Relaxed structures: InAlTe3

In InAlTe3, one Al atom in 7 was replaced by Ga, Ge or Sn. All runs used one cell of 35 atoms, in which the atoms and the lattice relaxed.

Ga substituting for Al in InAlTe3 (R3m), 1 in 7, relaxed in r2SCAN+rVV10 (doubtful: the cells may differ in a second way, such as a distortion that only some of them made, so their differences needn't come from the stated change):
{"group": "R3", "cell": {"a": 11.025, "c": 30.645}, "sites": [["Al", "9b", 0.0596, 0.2575, 0.9849], ["Al", "9b", 0.1654, 0.7279, 0.3178], ["Ga", "3a", 0, 0, 0.2824], ["In", "3a", 0, 0, 0.1094], ["In", "9b", 0.0424, 0.2404, 0.7756], ["In", "9b", 0.128, 0.723, 0.1197], ["Te", "3a", 0, 0, 0.4856], ["Te", "3a", 0, 0, 0.7074], ["Te", "3a", 0, 0, 0.9509], ["Te", "9b", 0.0316, 0.2288, 0.165], ["Te", "9b", 0.0571, 0.2695, 0.3738], ["Te", "9b", 0.065, 0.2465, 0.6051], ["Te", "9b", 0.1127, 0.6738, 0.7152], ["Te", "9b", 0.1261, 0.7069, 0.936], ["Te", "9b", 0.1513, 0.7081, 0.4949]]}

Ga substituting for Al in InAlTe3 (R3m), 1 in 7, relaxed in rVV10 (doubtful: the cells may differ in a second way, such as a distortion that only some of them made, so their differences needn't come from the stated change):
{"group": "R3", "cell": {"a": 11.255, "c": 30.397}, "sites": [["Al", "9b", 0.0603, 0.2572, 0.1263], ["Al", "9b", 0.1685, 0.7291, 0.4578], ["Ga", "3a", 0, 0, 0.4288], ["In", "3a", 0, 0, 0.2542], ["In", "9b", 0.0411, 0.2415, 0.9201], ["In", "9b", 0.1274, 0.722, 0.2645], ["Te", "3a", 0, 0, 0.0916], ["Te", "3a", 0, 0, 0.6316], ["Te", "3a", 0, 0, 0.8481], ["Te", "9b", 0.033, 0.2306, 0.3113], ["Te", "9b", 0.0587, 0.2697, 0.5154], ["Te", "9b", 0.0667, 0.2485, 0.7443], ["Te", "9b", 0.1128, 0.6719, 0.8579], ["Te", "9b", 0.1267, 0.7066, 0.0768], ["Te", "9b", 0.151, 0.7061, 0.6407]]}

Ge substituting for Al in InAlTe3 (R3m), 1 in 7, relaxed in r2SCAN+rVV10 (doubtful: the cells may differ in a second way, such as a distortion that only some of them made, so their differences needn't come from the stated change):
{"group": "R3", "cell": {"a": 11.022, "c": 29.965}, "sites": [["Al", "9b", 0.0588, 0.8233, 0.6371], ["Al", "9b", 0.1389, 0.408, 0.9713], ["Ge", "3a", 0, 0, 0.9721], ["In", "3a", 0, 0, 0.1755], ["In", "9b", 0.0559, 0.7961, 0.8338], ["In", "9b", 0.1405, 0.4279, 0.1762], ["Te", "3a", 0, 0, 0.3388], ["Te", "3a", 0, 0, 0.5797], ["Te", "3a", 0, 0, 0.7988], ["Te", "9b", 0.0115, 0.7813, 0.2388], ["Te", "9b", 0.0371, 0.8044, 0.0178], ["Te", "9b", 0.0439, 0.8166, 0.4555], ["Te", "9b", 0.1185, 0.397, 0.5786], ["Te", "9b", 0.1365, 0.4366, 0.7866], ["Te", "9b", 0.1498, 0.4213, 0.3493]]}

Ge substituting for Al in InAlTe3 (R3m), 1 in 7, relaxed in rVV10 (doubtful: the cells may differ in a second way, such as a distortion that only some of them made, so their differences needn't come from the stated change):
{"group": "R3", "cell": {"a": 11.267, "c": 29.719}, "sites": [["Al", "9b", 0.0646, 0.2592, 0.9795], ["Al", "9b", 0.1573, 0.7256, 0.3135], ["Ge", "3a", 0, 0, 0.314], ["In", "3a", 0, 0, 0.1112], ["In", "9b", 0.0469, 0.24, 0.7784], ["In", "9b", 0.1303, 0.7213, 0.1197], ["Te", "3a", 0, 0, 0.4908], ["Te", "3a", 0, 0, 0.7039], ["Te", "3a", 0, 0, 0.9453], ["Te", "9b", 0.0358, 0.2311, 0.1687], ["Te", "9b", 0.0551, 0.2712, 0.3734], ["Te", "9b", 0.0613, 0.246, 0.6], ["Te", "9b", 0.1141, 0.6785, 0.7129], ["Te", "9b", 0.1362, 0.7042, 0.9323], ["Te", "9b", 0.1502, 0.7114, 0.5]]}

Sn substituting for Al in InAlTe3 (R3m), 1 in 7, relaxed in r2SCAN+rVV10 (doubtful: the cells may differ in a second way, such as a distortion that only some of them made, so their differences needn't come from the stated change):
{"group": "R3", "cell": {"a": 11.026, "c": 30.387}, "sites": [["Al", "9b", 0.0568, 0.8217, 0.3511], ["Al", "9b", 0.1384, 0.4084, 0.6855], ["In", "3a", 0, 0, 0.8907], ["In", "9b", 0.0569, 0.7944, 0.5478], ["In", "9b", 0.1433, 0.4287, 0.8906], ["Sn", "3a", 0, 0, 0.6837], ["Te", "3a", 0, 0, 0.0515], ["Te", "3a", 0, 0, 0.2927], ["Te", "3a", 0, 0, 0.5156], ["Te", "9b", 0.0127, 0.7804, 0.9527], ["Te", "9b", 0.0395, 0.7967, 0.7327], ["Te", "9b", 0.0464, 0.8185, 0.1702], ["Te", "9b", 0.1192, 0.3978, 0.2933], ["Te", "9b", 0.1362, 0.4381, 0.5022], ["Te", "9b", 0.1494, 0.4234, 0.0626]]}

Sn substituting for Al in InAlTe3 (R3m), 1 in 7, relaxed in rVV10 (doubtful: the cells may differ in a second way, such as a distortion that only some of them made, so their differences needn't come from the stated change):
{"group": "R3", "cell": {"a": 11.299, "c": 29.862}, "sites": [["Al", "9b", 0.0629, 0.2574, 0.1222], ["Al", "9b", 0.1573, 0.7231, 0.4562], ["In", "3a", 0, 0, 0.2537], ["In", "9b", 0.0498, 0.2414, 0.9216], ["In", "9b", 0.1295, 0.7226, 0.2629], ["Sn", "3a", 0, 0, 0.4596], ["Te", "3a", 0, 0, 0.0887], ["Te", "3a", 0, 0, 0.6319], ["Te", "3a", 0, 0, 0.8464], ["Te", "9b", 0.0353, 0.2297, 0.3115], ["Te", "9b", 0.055, 0.2741, 0.5164], ["Te", "9b", 0.0588, 0.2448, 0.7427], ["Te", "9b", 0.1138, 0.679, 0.8561], ["Te", "9b", 0.1286, 0.7064, 0.0744], ["Te", "9b", 0.1517, 0.7136, 0.6425]]}
